Relaxed structures: GaAs

Hydrostatic pressure was applied to GaAs. The atoms and the lattice relaxed at each pressure.

GaAs (F-43m), relaxed in WC (SIESTA):
{"group": "F-43m", "cell": {"a": 5.705}, "sites": [["As", "4c", 0.25, 0.25, 0.25], ["Ga", "4a", 0, 0, 0]]}

GaAs (F-43m), at 1 GPa, relaxed in PBEsol (GPAW):
{"group": "F-43m", "cell": {"a": 5.664}, "sites": [["As", "4c", 0.25, 0.25, 0.25], ["Ga", "4a", 0, 0, 0]]}

GaAs (F-43m), at 1 GPa, relaxed in PBE (VASP):
{"group": "F-43m", "cell": {"a": 5.718}, "sites": [["As", "4c", 0.25, 0.25, 0.25], ["Ga", "4a", 0, 0, 0]]}

GaAs (F-43m), at 1 GPa, relaxed in r2SCAN (VASP):
{"group": "F-43m", "cell": {"a": 5.642}, "sites": [["As", "4c", 0.25, 0.25, 0.25], ["Ga", "4a", 0, 0, 0]]}

GaAs (F-43m), at 1 GPa, relaxed in WC (SIESTA):
{"group": "F-43m", "cell": {"a": 5.678}, "sites": [["As", "4c", 0.25, 0.25, 0.25], ["Ga", "4a", 0, 0, 0]]}

GaAs (F-43m), at 2 GPa, relaxed in PBEsol (GPAW):
{"group": "F-43m", "cell": {"a": 5.64}, "sites": [["As", "4c", 0.25, 0.25, 0.25], ["Ga", "4a", 0, 0, 0]]}

GaAs (F-43m), at 2 GPa, relaxed in PBE (VASP):
{"group": "F-43m", "cell": {"a": 5.691}, "sites": [["As", "4c", 0.25, 0.25, 0.25], ["Ga", "4a", 0, 0, 0]]}

GaAs (F-43m), at 2 GPa, relaxed in r2SCAN (VASP):
{"group": "F-43m", "cell": {"a": 5.619}, "sites": [["As", "4c", 0.25, 0.25, 0.25], ["Ga", "4a", 0, 0, 0]]}

GaAs (F-43m), at 2 GPa, relaxed in WC (SIESTA):
{"group": "F-43m", "cell": {"a": 5.653}, "sites": [["As", "4c", 0.25, 0.25, 0.25], ["Ga", "4a", 0, 0, 0]]}

GaAs (F-43m), at 3 GPa, relaxed in PBEsol (GPAW):
{"group": "F-43m", "cell": {"a": 5.617}, "sites": [["As", "4c", 0.25, 0.25, 0.25], ["Ga", "4a", 0, 0, 0]]}

GaAs (F-43m), at 3 GPa, relaxed in PBE (VASP):
{"group": "F-43m", "cell": {"a": 5.664}, "sites": [["As", "4c", 0.25, 0.25, 0.25], ["Ga", "4a", 0, 0, 0]]}

GaAs (F-43m), at 3 GPa, relaxed in r2SCAN (VASP):
{"group": "F-43m", "cell": {"a": 5.597}, "sites": [["As", "4c", 0.25, 0.25, 0.25], ["Ga", "4a", 0, 0, 0]]}

GaAs (F-43m), at 3 GPa, relaxed in WC (SIESTA):
{"group": "F-43m", "cell": {"a": 5.628}, "sites": [["As", "4c", 0.25, 0.25, 0.25], ["Ga", "4a", 0, 0, 0]]}
